Relaxed structures from a DFT study of P on As's site in As2Se3 (C2/m)

They can include metastable forms and reference structures, such as a clean host or a free molecule. Learned potentials proposed many of the starting structures, and made any amorphous part.

A periodic cell (As19PSe30, charge -4), relaxed in DD-RSH-CAM:
50
Lattice="-0.8078 0 9.4708 6.8407 -9.333 0.0162 6.8407 9.333 0.0162" pbc="T T T"
Se 5.089 1.86 0.248
Se 5.083 -5.615 0.299
Se 11.902 -0.062 0.289
Se 5.066 5.605 0.278
Se 4.969 -1.725 0.509
As 2.633 -1.828 1.23
As 9.627 0.008 1.212
As 9.709 -3.895 1.442
As 9.404 3.754 1.489
As 2.504 1.997 1.615
Se 6.811 7.471 2.323
Se 7.019 -7.15 2.609
Se 7.131 3.495 2.592
Se 7.07 -3.591 2.822
Se 7.156 -0.066 2.798
Se 3.602 3.704 3.036
Se 10.355 1.916 3.23
Se 3.235 -3.594 3.268
Se 10.358 -1.894 3.336
Se 3.042 -0.032 3.39
P 0.955 -0.653 4.011
As 8.084 1.855 4.037
As 7.582 -5.517 4.23
As 8.11 -1.843 4.198
As 7.928 6.339 4.184
As 5.23 -5.541 5.157
As 11.587 0.022 5.312
As 4.637 5.613 5.331
As 4.777 -1.877 5.441
As 4.723 1.825 5.423
Se 9.329 -3.732 6.334
Se 9.427 0.072 6.272
Se 2.638 -1.92 6.447
Se 2.526 1.859 6.379
Se 9.329 3.796 6.543
Se 5.823 -7.4 6.611
Se 5.74 3.678 6.63
Se 5.746 7.448 6.604
Se 5.864 -3.746 6.706
Se 5.804 0.009 6.709
As 10.18 2.086 8.091
As 3.333 -3.9 8.158
As 10.2 -1.871 8.203
As 3.361 3.559 8.164
As 3.357 0.03 8.343
Se 1.008 -0.034 9.099
Se 7.933 -1.781 9.158
Se 7.944 1.864 9.243
Se 7.876 5.598 9.222
Se 7.929 -5.587 9.255

A periodic cell (As19PSe30, charge -4), relaxed in HSE06:
50
Lattice="-0.8078 0 9.4708 6.8407 -9.333 0.0162 6.8407 9.333 0.0162" pbc="T T T"
Se 5.09 -1.857 0.238
Se 5.056 -5.607 0.279
Se 11.888 0.064 0.292
Se 5.094 5.618 0.285
Se 4.962 1.722 0.516
As 9.62 -0.005 1.189
As 2.625 1.826 1.214
As 9.719 3.9 1.428
As 9.397 -3.762 1.522
As 2.489 -1.998 1.647
Se 6.808 -7.473 2.331
Se 7.143 -3.496 2.583
Se 7.019 7.136 2.621
Se 7.145 0.064 2.809
Se 7.047 3.576 2.827
Se 3.604 -3.701 3.018
Se 10.338 -1.913 3.231
Se 10.346 1.89 3.326
Se 3.229 3.599 3.264
Se 3.036 0.026 3.398
As 8.08 -1.843 4.037
P 0.958 0.66 4.014
As 7.932 -6.341 4.179
As 8.111 1.844 4.198
As 7.576 5.492 4.232
As 5.253 5.539 5.165
As 4.638 -5.617 5.333
As 11.595 -0.026 5.314
As 4.723 -1.825 5.422
As 4.784 1.882 5.446
Se 9.443 -0.069 6.263
Se 9.339 3.723 6.329
Se 2.531 -1.861 6.38
Se 2.654 1.917 6.444
Se 5.745 -7.441 6.602
Se 9.336 -3.801 6.551
Se 5.742 -3.67 6.623
Se 5.843 7.405 6.604
Se 5.8 -0.011 6.701
Se 5.877 3.742 6.71
As 10.181 -2.097 8.103
As 3.348 -3.532 8.162
As 10.192 1.874 8.211
As 3.326 3.908 8.161
As 3.353 -0.017 8.363
Se 1.008 0.045 9.089
Se 7.928 1.777 9.145
Se 7.88 -5.598 9.228
Se 7.957 -1.876 9.235
Se 7.935 5.598 9.253

A periodic cell (As19PSe30, charge -3, net moment 1 μB), relaxed in DD-RSH-CAM:
50
Lattice="-0.8078 0 9.4708 6.8407 -9.333 0.0162 6.8407 9.333 0.0162" pbc="T T T"
Se 11.901 -0.012 0.239
Se 4.98 -1.87 0.308
Se 4.962 1.874 0.302
Se 5.041 -5.507 0.355
Se 5.014 5.499 0.362
As 9.598 3.752 1.247
As 9.566 -3.75 1.255
As 9.648 0.008 1.367
As 2.764 -1.735 1.504
As 2.721 1.709 1.526
Se 7.222 0.028 2.745
Se 7.027 -7.623 2.813
Se 7.095 -3.664 2.817
Se 7.114 3.708 2.82
Se 7.026 7.509 2.828
Se 3.57 -0.007 3.054
Se 10.399 -1.866 3.207
Se 10.417 1.873 3.201
Se 3.438 -3.676 3.31
Se 3.385 3.678 3.314
As 7.983 -5.554 4.108
As 8.173 -1.836 4.08
As 8.194 1.883 4.083
As 8.038 5.578 4.139
P 0.585 -0.038 4.214
As 12.046 -0.019 5.163
As 4.843 -5.569 5.397
As 4.784 5.556 5.384
As 4.692 -1.866 5.458
As 4.677 1.876 5.457
Se 9.398 -3.698 6.241
Se 9.452 3.695 6.241
Se 2.48 -1.864 6.371
Se 2.463 1.854 6.369
Se 9.227 0.001 6.534
Se 5.812 -7.508 6.662
Se 5.777 -3.674 6.724
Se 5.746 3.687 6.725
Se 5.791 7.474 6.658
Se 5.67 0.011 6.771
As 10.121 -1.75 8.031
As 10.149 1.732 8.034
As 3.249 0.018 8.162
As 3.323 -3.711 8.26
As 3.292 3.71 8.276
Se 7.843 -5.506 9.189
Se 7.93 1.88 9.249
Se 7.875 5.504 9.168
Se 7.909 -1.87 9.252
Se 0.993 -0.007 9.278
